Sc2In4Te5S3 (Pm)

Sc2In4Te5S3 was modelled from ScIn2Se4 (R-3m) by replacing Se by Te, then replacing 37.5% of the Te by S in an ordered pattern.

We optimised the atoms and lattice with plane-wave r2SCAN+D3(BJ) in VASP, keeping the symmetry. We then ran GAM (VASP) on the result. For comparison we relaxed it with rev-vdW-DF2 (VASP).

Computing times, on virtual CPUs of a shared Intel Xeon server
Method | k-points | One run
r2SCAN+D3(BJ) (VASP) | 7×4×2 | not given
r2SCAN+D3(BJ) (GPAW) | 7×4×2 | 5.5 min on 8 CPUs
rev-vdW-DF2 (VASP) | 7×4×2 | not given
GAM (VASP) | 7×4×2 | not given
One run is the wall time to compute the 14-atom cell from scratch, at fixed geometry with those k-points, plus any analysis of its bands, orbitals and charges, which differs between methods.

An atom moved by 0.8 Å as the cell relaxed, so its bonds may not be those that it was built with. The formation energy's elemental references include the S8 molecule. GAM is a nonseparable gradient functional of the Minnesota family, made for molecules, including those with transition metals. The density of states is a broadened average over interpolated bands, and can be 20% or more from the value at the Fermi level itself. The k-mesh alone changes the proportions of a cell here by 1.6%, so axial ratios and single lattice constants are uncertain by about that much.

The crystal is monoclinic (Pm). Its primitive cell in extended XYZ format, in Å:
14
Lattice="-2.0584 -3.5652 0 -6.1935 3.5758 0.0612 2.17 -1.2529 -14.3173" pbc="T T T"
Sc -0.172 0.099 -0.066
Sc -2.222 -1.094 -14.273
Te -4.316 2.492 -8.563
Te -1.947 -1.252 -8.901
Te -3.766 -0.202 -5.887
Te -2.304 -1.047 -1.712
Te -4.272 0.09 -12.564
S 0.493 -0.285 -4.994
S -4.365 2.52 -1.058
S -0.045 0.026 -13.05
In -3.507 2.025 -3.886
In -1.689 -1.402 -4.53
In 0.02 -0.012 -10.536
In -4.181 0.037 -9.803

Property | Method and value
Formation energy (eV/atom) | r2SCAN+D3(BJ) gives −0.880, rev-vdW-DF2 gives −0.731
Volume per atom (Å³) | r2SCAN+D3(BJ) gives 30.06, rev-vdW-DF2 gives 30.12
Density of states within 0.4 eV of E_F (states/eV per atom) | r2SCAN+D3(BJ) gives 0.29, rev-vdW-DF2 gives 0.30, GAM gives 0.34

It has no band gap in r2SCAN+D3(BJ), and the states at the Fermi level are mainly Sc d, In s and Te p.